Relaxed structures: HfTiO4

One point defect at a time was put into HfTiO4: O vacancy (site 2 of 4); Hf vacancy; H interstitial. The perfect cell has 36 atoms. Its lattice was held, and the atoms relaxed.

HfTiO4 (C2/m), relaxed in PBEsol:
{"group": "C2/m", "cell": {"a": 12.645, "b": 3.863, "c": 6.738, "beta": 107.03}, "sites": [["Hf", "4i", 0.1054, 0, 0.7161], ["O", "4i", 0.062, 0, 0.3787], ["O", "4i", 0.1299, 0, 0.0249], ["O", "4i", 0.1502, 0.5, 0.7199], ["O", "4i", 0.2328, 0.5, 0.35], ["Ti", "4i", 0.1926, 0, 0.2929]]}

A neutral O vacancy (site 2 of 4) in HfTiO4 (C2/m), 36-atom cell, relaxed in PBEsol:
35
Lattice="-1.9771 -3.8634 6.4417 4.3453 1.9317 6.4456 -6.3224 5.795 -0.0039" pbc="T T T"
O -2.447 1.936 1.849
Ti -4.456 5.776 1.88
O -4.072 3.85 2.307
O 0.05 0.007 2.411
O -1.978 -0.012 3.97
O -1.997 3.918 4.037
O -4.247 1.884 4.217
O -4.25 5.797 4.175
Ti -3.798 0 4.575
Hf -0.06 0 4.59
Hf -6.389 1.891 4.604
O 0.445 1.968 4.64
O -5.877 3.828 4.64
Ti -3.863 3.835 4.563
Hf -0.059 3.908 4.603
O -3.652 -0.011 6.311
O 2.732 1.963 6.272
O -3.598 3.843 6.292
O -0.385 -0.006 6.578
O -6.659 1.77 6.577
O -0.333 4.025 6.579
Hf -3.877 0.007 8.309
Ti -0.115 0.016 8.3
O 1.896 -0.004 8.251
O -4.443 1.932 8.252
Hf 2.454 1.933 8.266
Hf -3.872 3.856 8.289
Ti -0.109 3.864 8.313
O 0.276 1.939 8.634
O 0.265 -1.925 8.687
O -1.934 0.067 8.886
O -1.928 3.798 8.882
O -3.978 3.819 10.454
O 0.102 0.044 10.64
Ti 0.481 -1.903 10.989

A neutral Hf vacancy in HfTiO4 (C2/m), 36-atom cell, spin-polarized, relaxed in PBEsol:
35
Lattice="-1.9771 -3.8634 6.4417 4.3453 1.9317 6.4456 -6.3224 5.795 -0.0039" pbc="T T T"
O -2.546 1.81 1.776
Hf -1.72 -0.038 1.926
Ti -4.418 5.742 1.885
O -4.05 3.864 2.239
O 0.154 0.013 2.293
O -2.324 -0.074 3.812
O -2.01 3.715 3.979
O -4.26 1.873 4.086
O -3.934 5.75 4.074
Ti -3.873 0.046 4.646
Ti 2.488 1.717 4.589
Hf -6.413 1.975 4.588
Hf -0.141 3.813 4.611
Ti -3.962 3.9 4.59
O -5.77 3.842 4.687
O 0.624 1.941 4.844
O 2.784 1.86 6.31
O -3.513 3.875 6.296
O -3.524 -0.078 6.352
O -6.521 1.832 6.574
O -0.416 3.994 6.575
O -0.542 1.202 7.245
O 1.79 0.019 8.161
Hf -3.85 3.841 8.24
Hf -3.866 -0.083 8.312
O -4.292 1.886 8.266
O -0.11 1.89 8.299
Ti -0.161 4.037 8.303
O 0.297 -2 8.645
Ti -0.067 -0.203 8.66
O -1.948 3.936 8.84
O -1.933 -0.289 8.852
O -3.99 3.967 10.41
O 0.101 0.01 10.492
O -1.547 1.888 10.942

A neutral H interstitial in HfTiO4 (C2/m), 36-atom cell, spin-polarized, relaxed in PBEsol:
37
Lattice="-1.9771 -3.8634 6.4417 4.3453 1.9317 6.4456 -6.3224 5.795 -0.0039" pbc="T T T"
O -2.435 1.959 1.63
Ti -4.476 5.807 1.854
O -4.063 3.88 2.189
O 0.024 0.057 2.407
O -2.03 3.88 3.944
O -2.016 0.063 3.967
O -4.259 5.794 4.104
O -4.255 1.988 4.157
Ti -3.867 0.048 4.518
Ti -3.859 3.905 4.487
Hf -0.1 0.042 4.602
Hf -6.43 1.978 4.579
O 0.465 1.98 4.574
O -5.88 3.905 4.603
Hf -0.111 3.912 4.575
O -3.541 0.082 6.239
O -3.568 4.055 6.232
H -3.453 6.408 6.213
O 2.767 1.593 6.255
O -0.359 0.073 6.582
O -6.736 1.966 6.564
O -0.447 3.884 6.553
Hf -3.866 0.04 8.211
O -4.428 1.976 8.187
Hf -3.852 3.9 8.208
O 1.899 0.039 8.297
Ti -0.117 0.059 8.326
Hf 2.44 1.983 8.298
Ti -0.131 3.897 8.271
O 0.277 -1.891 8.659
O 0.278 1.998 8.673
O -1.951 0.037 8.847
O -1.947 3.898 8.839
O -3.999 3.901 10.396
O 0.091 0.079 10.633
Ti 0.456 -1.886 10.722
O -1.533 1.979 11.056
